Relaxed structures: Ge2BiSb3Te8

In Ge2BiSb3Te8, one Sb atom in 6 (next to 3 Sb and 3 Te) was replaced by Mg, Sn or Pb. All runs used one cell of 28 atoms, in which the atoms and the lattice relaxed.

Ge2BiSb3Te8 (P1), relaxed in PBEsol (our DFT code):
28
Lattice="-0.0014 8.4155 -0.0151 0.7081 -4.1947 -7.2988 -13.3356 -2.1018 0.0097" pbc="T T T"
Sb -7.103 -2.105 -6.811
Sb -7.104 2.102 -6.819
Te -0.933 -2.093 -6.213
Te -0.934 2.115 -6.221
Te -8.952 0.03 -5.756
Te -8.951 -4.177 -5.748
Te -3.311 -0.008 -5.23
Te -3.312 4.199 -5.238
Te -11.166 -2.081 -4.729
Te -11.166 2.126 -4.737
Bi -5.253 -2.094 -4.187
Bi -5.253 2.114 -4.194
Ge -12.962 0.011 -3.635
Ge -12.963 4.219 -3.643
Sb -7.519 -0.003 -3.083
Sb -7.52 4.205 -3.09
Te -1.338 0.003 -2.574
Te -1.339 4.211 -2.582
Te -9.432 -2.091 -2.116
Te -9.433 2.117 -2.123
Te -3.688 2.087 -1.514
Te -3.688 6.295 -1.521
Te -11.532 0.017 -1.058
Te -11.533 4.224 -1.066
Sb -5.553 0.016 -0.526
Sb -5.554 4.224 -0.534
Ge -0.01 -0.003 -0.002
Ge -0.011 4.205 -0.01

Ge2BiSb3Te8 (P1), relaxed in r2SCAN (our DFT code) (doubtful: this method may have relaxed the cell to another structure than the given one):
28
Lattice="0.0183 8.575 0.0056 0.6595 -4.2907 -7.4411 -13.8053 -2.1731 -0.1111" pbc="T T T"
Ge -13.092 -2.202 -7.358
Ge -13.083 2.085 -7.356
Sb -7.439 -2.171 -7.056
Sb -7.43 2.116 -7.053
Te -9.333 -4.277 -6.177
Te -9.323 0.011 -6.174
Te -0.834 -2.156 -6.064
Te -0.825 2.131 -6.062
Te -3.7 -0.037 -5.445
Te -3.691 4.251 -5.443
Te -11.414 -2.142 -4.802
Te -11.405 2.145 -4.8
Bi -5.559 -2.159 -4.543
Bi -5.55 2.129 -4.54
Ge -13.435 -0.057 -3.634
Ge -13.425 4.23 -3.632
Sb -7.781 -0.02 -3.307
Sb -7.772 4.267 -3.305
Te -9.679 -2.137 -2.422
Te -9.67 2.15 -2.419
Te -1.194 -0.01 -2.325
Te -1.184 4.278 -2.322
Te -4.19 2.104 -1.604
Te -4.181 6.391 -1.601
Te -11.741 0.002 -1.095
Te -11.731 4.289 -1.092
Sb -6.034 -0.001 -0.841
Sb -6.025 4.286 -0.838

Ge2BiSb3Te8 (P1), relaxed in LDA (CP2K):
28
Lattice="-0.001 8.4078 -0.0076 0.7199 -4.1973 -7.3283 -13.2378 -2.1004 0.0392" pbc="T T T"
Ge 0.714 0.001 -7.329
Ge 0.714 4.205 -7.333
Sb -7.019 -2.11 -6.791
Sb -7.02 2.094 -6.795
Te -0.932 -2.1 -6.241
Te -0.932 2.103 -6.245
Te -8.871 -4.179 -5.757
Te -8.871 0.025 -5.76
Te -3.273 -0.013 -5.219
Te -3.273 4.191 -5.223
Te -11.094 -2.086 -4.734
Te -11.094 2.118 -4.738
Bi -5.202 -2.091 -4.199
Bi -5.202 2.113 -4.203
Ge -12.866 0.006 -3.619
Ge -12.866 4.209 -3.623
Sb -7.423 -0.008 -3.067
Sb -7.424 4.196 -3.071
Te -1.335 -0.003 -2.584
Te -1.336 4.201 -2.588
Te -9.313 -2.087 -2.099
Te -9.314 2.117 -2.103
Te -3.667 2.086 -1.499
Te -3.668 6.29 -1.503
Te -11.459 0.015 -1.057
Te -11.46 4.219 -1.06
Sb -5.531 0.018 -0.524
Sb -5.532 4.222 -0.528

Mg substituting for Sb (next to 3 Sb and 3 Te) in Ge2BiSb3Te8 (P1), 1 in 6, relaxed in PBEsol (our DFT code):
28
Lattice="0.018 8.3804 0.0279 0.6904 -4.2131 -7.2695 -13.4152 -2.1258 -0.0226" pbc="T T T"
Sb -7.144 -2.044 -6.87
Sb -7.138 1.954 -6.827
Te -0.906 -2.091 -6.204
Te -0.92 2.057 -6.175
Te -8.917 -4.224 -5.721
Te -9.042 -0.036 -5.703
Te -3.505 -0.061 -5.284
Te -3.311 4.167 -5.176
Te -11.177 -2.138 -4.726
Te -11.159 2.079 -4.721
Bi -5.335 -2.13 -4.159
Bi -5.277 2.064 -4.155
Ge 0.338 -2.094 -3.618
Ge -12.997 -0.05 -3.626
Sb -7.551 -0.004 -3.084
Sb -7.551 4.128 -2.979
Te -1.214 0.011 -2.577
Te -1.298 4.171 -2.532
Te -9.461 -2.117 -2.118
Te -9.552 2.074 -2.104
Te -3.895 2.094 -1.484
Te -3.865 6.225 -1.483
Te -11.543 -0.025 -1.041
Te -11.547 4.183 -1.049
Sb -5.601 -0.026 -0.486
Mg -5.601 4.176 -0.503
Ge -0.053 -0.007 -0.033
Ge -13.382 2.076 -0.017

Sn substituting for Sb (next to 3 Sb and 3 Te) in Ge2BiSb3Te8 (P1), 1 in 6, relaxed in PBEsol (our DFT code):
28
Lattice="0.025 8.4535 0.0315 0.6807 -4.2517 -7.3157 -13.3478 -2.1555 -0.0229" pbc="T T T"
Sb -7.141 -2.164 -6.875
Sb -7.126 2.044 -6.841
Te -0.922 -2.125 -6.225
Te -0.922 2.089 -6.206
Te -8.909 -4.258 -5.756
Te -8.975 -0.036 -5.751
Te -3.399 -0.071 -5.252
Te -3.33 4.178 -5.224
Te -11.137 -2.146 -4.751
Te -11.124 2.096 -4.736
Bi -5.315 -2.157 -4.185
Bi -5.26 2.077 -4.176
Ge -12.94 -0.057 -3.649
Ge -12.972 4.177 -3.64
Sb -7.537 -0.032 -3.106
Sb -7.535 4.156 -3.078
Te -1.231 0.005 -2.576
Te -1.295 4.223 -2.555
Te -9.447 -2.147 -2.14
Te -9.509 2.073 -2.128
Te -3.76 2.086 -1.52
Te -3.728 6.293 -1.514
Te -11.504 -0.021 -1.049
Te -11.491 4.211 -1.038
Sb -5.553 -0.017 -0.512
Sn -5.561 4.217 -0.493
Ge -0.05 -0.015 -0.017
Ge 0.003 4.221 0.009

Sn substituting for Sb (next to 3 Sb and 3 Te) in Ge2BiSb3Te8 (P1), 1 in 6, relaxed in LDA (CP2K):
28
Lattice="0.0267 8.4524 0.0391 0.6853 -4.2576 -7.328 -13.2672 -2.1581 -0.0071" pbc="T T T"
Sb -7.079 -2.177 -6.859
Sb -7.061 2.012 -6.817
Te -0.912 -2.129 -6.239
Te -0.918 2.081 -6.217
Te -8.84 -4.27 -5.751
Te -8.928 -0.046 -5.747
Te -3.385 -0.076 -5.267
Te -3.3 4.169 -5.224
Te -11.081 -2.153 -4.735
Te -11.063 2.094 -4.716
Bi -5.272 -2.148 -4.187
Bi -5.213 2.095 -4.18
Ge -12.866 -0.065 -3.634
Ge 0.358 6.327 -3.614
Sb -7.454 -0.053 -3.111
Sb -7.454 4.138 -3.07
Te -1.233 0.004 -2.576
Te -1.297 4.215 -2.551
Te -9.337 -2.144 -2.123
Te -9.405 2.072 -2.107
Te -3.756 2.086 -1.51
Te -3.725 6.287 -1.502
Te -11.436 -0.018 -1.041
Te -11.425 4.217 -1.029
Sb -5.554 -0.006 -0.508
Sn -5.523 4.222 -0.486
Ge -13.25 2.059 0.006
Ge -0.023 8.428 0.017

Pb substituting for Sb (next to 3 Sb and 3 Te) in Ge2BiSb3Te8 (P1), 1 in 6, relaxed in PBEsol (our DFT code):
28
Lattice="0.0193 8.4544 0.0267 0.6955 -4.2479 -7.3303 -13.3953 -2.1491 -0.0117" pbc="T T T"
Sb -7.222 -2.22 -6.835
Sb -7.205 2.118 -6.807
Te -0.911 -2.12 -6.245
Te -0.914 2.092 -6.238
Te -9.112 -4.264 -5.77
Te -8.986 -0.031 -5.762
Te -3.363 -0.055 -5.228
Te -3.318 4.189 -5.233
Te -11.192 -2.131 -4.75
Te -11.172 2.074 -4.732
Bi -5.274 -2.134 -4.181
Bi -5.234 2.079 -4.174
Ge -13.011 -4.265 -3.676
Ge 0.355 2.097 -3.639
Sb -7.602 4.167 -3.16
Sb -7.545 -0.023 -3.111
Te -1.203 -0.007 -2.578
Te -1.3 4.226 -2.568
Te -9.447 -2.142 -2.124
Te -9.494 2.094 -2.107
Te -3.727 2.065 -1.528
Te -3.718 6.322 -1.518
Te -11.556 -0.019 -1.074
Te -11.519 4.215 -1.049
Sb -5.528 -0.012 -0.521
Pb -5.65 4.207 -0.496
Ge -0.013 0.004 -0.004
Ge -13.379 2.07 -0.004

Pb substituting for Sb (next to 3 Sb and 3 Te) in Ge2BiSb3Te8 (P1), 1 in 6, relaxed in r2SCAN (our DFT code) (doubtful: this method may have relaxed the cell to another structure than the given one):
28
Lattice="-0.0384 8.4976 0.0081 0.6897 -4.2582 -7.3572 -14.3092 -2.0661 -0.1602" pbc="T T T"
Sb -7.791 -2.124 -7.058
Sb -7.737 2.21 -7.01
Te -0.802 -2.139 -6.205
Te -0.811 2.085 -6.213
Te -9.486 -4.228 -5.85
Te -9.382 0.038 -5.849
Te -3.994 -0.019 -5.265
Te -3.972 4.353 -5.331
Te -11.867 2.147 -4.885
Te -11.749 -2.097 -4.844
Bi -5.81 2.145 -4.376
Bi -6.18 -2.058 -4.293
Ge -13.828 0.04 -3.78
Ge -13.818 4.298 -3.787
Sb -8.203 0.094 -3.179
Sb -8.298 4.23 -3.204
Te -1.105 -0.03 -2.559
Te -1.182 4.217 -2.561
Te -10.179 -2.112 -2.389
Te -10.646 2.159 -2.28
Te -4.206 2.148 -1.685
Te -4.313 6.464 -1.726
Te -12.277 0.005 -1.126
Te -12.273 4.301 -1.109
Sb -5.837 0.049 -0.577
Pb -6.059 4.283 -0.572
Ge -14.317 2.167 -0.218
Ge -0.086 -0.006 -0.002

Pb substituting for Sb (next to 3 Sb and 3 Te) in Ge2BiSb3Te8 (P1), 1 in 6, relaxed in LDA (CP2K):
28
Lattice="0.0182 8.4486 0.0248 0.6939 -4.2434 -7.3227 -13.3339 -2.1461 -0.0093" pbc="T T T"
Sb -7.166 -2.188 -6.833
Sb -7.151 2.093 -6.805
Te -0.91 -2.118 -6.239
Te -0.916 2.093 -6.229
Te -9.011 -4.255 -5.759
Te -8.96 -0.028 -5.752
Te -3.37 -0.051 -5.242
Te -3.314 4.188 -5.23
Te -11.148 -2.135 -4.74
Te -11.128 2.082 -4.725
Bi -5.249 -2.132 -4.179
Bi -5.213 2.083 -4.172
Ge -12.97 -4.261 -3.666
Ge -12.969 -0.055 -3.641
Sb -7.502 -0.025 -3.116
Sb -7.54 4.167 -3.136
Te -1.213 -0.002 -2.577
Te -1.296 4.221 -2.566
Te -9.385 -2.14 -2.114
Te -9.43 2.088 -2.104
Te -3.734 2.079 -1.526
Te -3.722 6.311 -1.519
Te -11.507 -0.019 -1.065
Te -11.479 4.211 -1.049
Sb -5.527 -0.008 -0.518
Pb -5.596 4.211 -0.498
Ge -0.024 -0.002 -0.012
Ge -13.321 2.07 -0.001
